Computed properties of ZnSiCl6 (R-3)

ZnSiCl6 was built from ZnSnCl6 (R-3; itself made from AlH3 by substitution) by replacing Sn by Si.

We optimised the atoms and lattice with plane-wave PBE in VASP, keeping the symmetry. We then ran the hybrid HSE06@PBE (GPAW) and r2SCAN+D3(BJ) (GPAW) on the result. For comparison we relaxed it with the machine-learned potential MACE-MPA-0.

Computing times, on virtual CPUs of a shared server
Method | k-points | One run
PBE (VASP) | 5×5×5 | not given
r2SCAN+D3(BJ) (GPAW) | 5×5×5 | 14 min on 2 CPUs
HSE06@PBE (GPAW) | 3×3×3 | 1.7 min on 2 CPUs
MACE-MPA-0 | n/a | under 1 s on 1 CPU
One run is the wall time to compute the 8-atom cell from scratch, at fixed geometry with those k-points, plus any analysis of its bands, orbitals and charges, which differs between methods.

The crystal is trigonal (R-3). Its primitive cell in fractional coordinates:
a, b, c = 6.431, 6.431, 6.431 Å; α, β, γ = 56.37°, 56.37°, 56.37°
Cl 0.3776 0.7711 0.0885
Cl 0.7711 0.0885 0.3776
Cl 0.9115 0.6224 0.2289
Cl 0.2289 0.9115 0.6224
Cl 0.6224 0.2289 0.9115
Cl 0.0885 0.3776 0.7711
Zn 0.5 0.5 0.5
Si 0 0 0

Zn has 6 Cl at 2.52 Å; Si has 6 Cl at 2.24 Å.

Band gap (eV): PBE gives 2.21, HSE06@PBE gives 3.39, r2SCAN+D3(BJ) gives 2.68
Formation energy (eV/atom): PBE gives −0.915, MACE-MPA-0 gives −1.004
Volume per atom (Å³): PBE gives 21.54, MACE-MPA-0 gives 21.99
Bulk modulus (GPa): PBE gives 31, MACE-MPA-0 gives 24
Harmonic-mean electron mass (m_e): PBE gives 0.534, r2SCAN+D3(BJ) gives 0.564
Mean electronic permittivity: PBE gives 4.16

In PBE the gap is nearly direct; the valence edge is mainly Cl p; the conduction edge is mainly Cl p, Zn s and Si s.

At 0 K, PBE finds a vibration that is very soft or unstable.